Relaxed structures: CaTe

A uniaxial stress strained CaTe along [001]. Positive strain is tensile. The atoms and the rest of the lattice relaxed, so that the only stress is the imposed one.

CaTe (Fm-3m), -2% uniaxial strain along [001], relaxed in PBEsol (VASP):
{"group": "I4/mmm", "cell": {"a": 4.466, "c": 6.174}, "sites": [["Ca", "2a", 0, 0, 0], ["Te", "2b", 0, 0, 0.5]]}

CaTe (Fm-3m), -1% uniaxial strain along [001], relaxed in PBEsol (VASP):
{"group": "I4/mmm", "cell": {"a": 4.46, "c": 6.237}, "sites": [["Ca", "2a", 0, 0, 0], ["Te", "2b", 0, 0, 0.5]]}

CaTe (Fm-3m), +1% uniaxial strain along [001], relaxed in PBEsol (VASP):
{"group": "I4/mmm", "cell": {"a": 4.449, "c": 6.363}, "sites": [["Ca", "2a", 0, 0, 0], ["Te", "2b", 0, 0, 0.5]]}

CaTe (Fm-3m), +2% uniaxial strain along [001], relaxed in PBEsol (VASP):
{"group": "I4/mmm", "cell": {"a": 4.443, "c": 6.426}, "sites": [["Ca", "2a", 0, 0, 0], ["Te", "2b", 0, 0, 0.5]]}

CaTe (Fm-3m), +2% uniaxial strain along [001], other dimensions held, relaxed in PBEsol (VASP):
{"group": "I4/mmm", "cell": {"a": 4.455, "c": 6.426}, "sites": [["Ca", "2a", 0, 0, 0], ["Te", "2b", 0, 0, 0.5]]}
